Relaxed structures: La3GeS2

Films of La3GeS2 were cut with (001), (010) or (100) faces. Each has the bulk's composition, and bare surfaces. Indices refer to the conventional cell of the ordered crystal (Immm). On the cubic axes of the simpler crystal in which S and Ge aren't told apart, (001) is of the type {110}, (010) is of the type {100} and (100) is of the type {110}. The in-plane lattice was held at the bulk's, and all atoms relaxed.

La3GeS2 (Immm), relaxed in PBEsol:
{"group": "Immm", "cell": {"a": 4.237, "b": 5.923, "c": 12.542}, "sites": [["Ge", "2d", 0, 0.5, 0], ["La", "2a", 0, 0, 0], ["La", "4i", 0, 0, 0.3297], ["S", "4j", 0, 0.5, 0.3352]]}

La3GeS2 (Immm), relaxed in r2SCAN+rVV10:
{"group": "Immm", "cell": {"a": 4.278, "b": 5.996, "c": 12.707}, "sites": [["Ge", "2d", 0, 0.5, 0], ["La", "2a", 0, 0, 0], ["La", "4i", 0, 0, 0.3321], ["S", "4j", 0, 0.5, 0.3345]]}

The (001) surface of La3GeS2 (Immm), 12.5 Å film, relaxed in r2SCAN:
12
Lattice="6.0202 0 0 0 4.2933 0 0 0 23.5425" pbc="T T F"
S 3.01 0 6.549
La 0 0 6.606
Ge 0 2.147 8.555
La 3.01 2.147 8.551
S 3.01 0 10.699
La 0 0 10.756
S 0 2.147 12.844
La 3.01 2.147 12.786
La 0 0 14.991
Ge 3.01 0 14.987
La 3.01 2.147 16.937
S 0 2.147 16.993

The (001) surface of La3GeS2 (Immm), 12.5 Å film, relaxed in PBEsol:
12
Lattice="5.9225 0 0 0 4.2366 0 0 0 23.5425" pbc="T T F"
S 2.961 0 6.636
La 0 0 6.656
Ge 0 2.118 8.602
La 2.961 2.118 8.617
S 2.961 0 10.709
La 0 0 10.794
La 2.961 2.118 12.748
S 0 2.118 12.834
La 0 0 14.926
Ge 2.961 0 14.941
S 0 2.118 16.907
La 2.961 2.118 16.887

The (001) surface of La3GeS2 (Immm), 12.5 Å film, relaxed in r2SCAN+rVV10:
12
Lattice="5.9956 0 0 0 4.2775 0 0 0 23.5425" pbc="T T F"
La 0 0 6.614
S 2.998 0 6.563
Ge 0 2.139 8.567
La 2.998 2.139 8.568
S 2.998 0 10.7
La 0 0 10.764
S 0 2.139 12.842
La 2.998 2.139 12.779
La 0 0 14.974
Ge 2.998 0 14.975
La 2.998 2.139 16.929
S 0 2.139 16.979

The (010) surface of La3GeS2 (Immm), 8.9 Å film, relaxed in r2SCAN:
18
Lattice="12.7667 0 0 0 4.2933 0 0 0 18.9224" pbc="T T F"
Ge 0 0 6.443
S 4.316 0 6.422
S 8.45 0 6.422
La 2.134 2.147 6.558
La 6.383 2.147 6.576
La 10.632 2.147 6.558
La 0 0 9.461
La 4.245 0 9.461
La 8.521 0 9.461
S 2.117 2.147 9.461
Ge 6.383 2.147 9.461
S 10.649 2.147 9.461
La 6.383 2.147 12.346
La 2.134 2.147 12.364
La 10.632 2.147 12.364
Ge 0 0 12.48
S 4.316 0 12.501
S 8.45 0 12.501

The (010) surface of La3GeS2 (Immm), 8.9 Å film, relaxed in PBEsol:
18
Lattice="12.5423 0 0 0 4.2366 0 0 0 18.9224" pbc="T T F"
Ge 0 0 6.481
S 4.24 0 6.46
S 8.302 0 6.46
La 2.141 2.118 6.614
La 6.271 2.118 6.598
La 10.402 2.118 6.614
La 0 0 9.461
La 4.146 0 9.461
La 8.396 0 9.461
S 2.072 2.118 9.461
Ge 6.271 2.118 9.461
S 10.47 2.118 9.461
La 2.141 2.118 12.309
La 6.271 2.118 12.325
La 10.402 2.118 12.309
Ge 0 0 12.442
S 4.24 0 12.462
S 8.302 0 12.462

The (010) surface of La3GeS2 (Immm), 8.9 Å film, relaxed in r2SCAN+rVV10:
18
Lattice="12.7072 0 0 0 4.2775 0 0 0 18.9224" pbc="T T F"
S 4.295 0 6.429
S 8.412 0 6.429
Ge 0 0 6.453
La 2.132 2.139 6.565
La 6.354 2.139 6.58
La 10.576 2.139 6.565
La 0 0 9.461
La 4.221 0 9.461
La 8.486 0 9.461
S 2.106 2.139 9.461
Ge 6.354 2.139 9.461
S 10.601 2.139 9.461
La 6.354 2.139 12.342
La 2.132 2.139 12.357
La 10.576 2.139 12.357
Ge 0 0 12.469
S 4.295 0 12.494
S 8.412 0 12.494

The (100) surface of La3GeS2 (Immm), 8.5 Å film, relaxed in r2SCAN:
24
Lattice="12.7667 0 0 0 6.0202 0 0 0 19.3552" pbc="T T F"
Ge 6.383 0 6.44
S 2.09 0 6.564
S 10.677 0 6.564
La 6.383 3.01 6.647
La 2.203 3.01 6.66
La 10.564 3.01 6.66
La 4.242 0 8.548
La 8.525 0 8.548
Ge 0 3.01 8.517
La 0 0 8.552
S 4.243 3.01 8.608
S 8.524 3.01 8.608
S 2.14 0 10.747
S 10.626 0 10.747
Ge 6.383 0 10.839
La 2.142 3.01 10.807
La 6.383 3.01 10.803
La 10.625 3.01 10.807
La 0 0 12.708
La 4.181 0 12.695
La 8.586 0 12.695
S 4.294 3.01 12.791
S 8.473 3.01 12.791
Ge 0 3.01 12.915

The (100) surface of La3GeS2 (Immm), 8.5 Å film, relaxed in PBEsol:
24
Lattice="12.5423 0 0 0 5.9225 0 0 0 19.3552" pbc="T T F"
Ge 6.271 0 6.463
S 2.048 0 6.588
S 10.494 0 6.588
La 2.181 2.961 6.68
La 6.271 2.961 6.7
La 10.362 2.961 6.68
Ge 0 2.961 8.545
La 0 0 8.584
La 4.133 0 8.585
La 8.41 0 8.585
S 4.174 2.961 8.626
S 8.368 2.961 8.626
S 2.097 0 10.729
S 10.446 0 10.729
Ge 6.271 0 10.811
La 2.138 2.961 10.771
La 6.271 2.961 10.771
La 10.404 2.961 10.771
La 0 0 12.655
La 4.09 0 12.676
La 8.452 0 12.676
S 4.223 2.961 12.767
S 8.319 2.961 12.767
Ge 0 2.961 12.892

The (100) surface of La3GeS2 (Immm), 8.5 Å film, relaxed in r2SCAN+rVV10:
24
Lattice="12.7072 0 0 0 5.9956 0 0 0 19.3552" pbc="T T F"
Ge 6.354 0 6.44
S 2.08 0 6.566
S 10.628 0 6.566
La 2.197 2.998 6.658
La 6.354 2.998 6.651
La 10.51 2.998 6.658
Ge 0 2.998 8.521
La 0 0 8.56
La 4.217 0 8.559
La 8.49 0 8.559
S 4.226 2.998 8.614
S 8.482 2.998 8.614
S 2.128 0 10.741
S 10.579 0 10.741
Ge 6.354 0 10.834
La 2.136 2.998 10.796
La 6.354 2.998 10.796
La 10.571 2.998 10.796
La 0 0 12.704
La 4.157 0 12.697
La 8.55 0 12.697
S 4.274 2.998 12.789
S 8.433 2.998 12.789
Ge 0 2.998 12.915
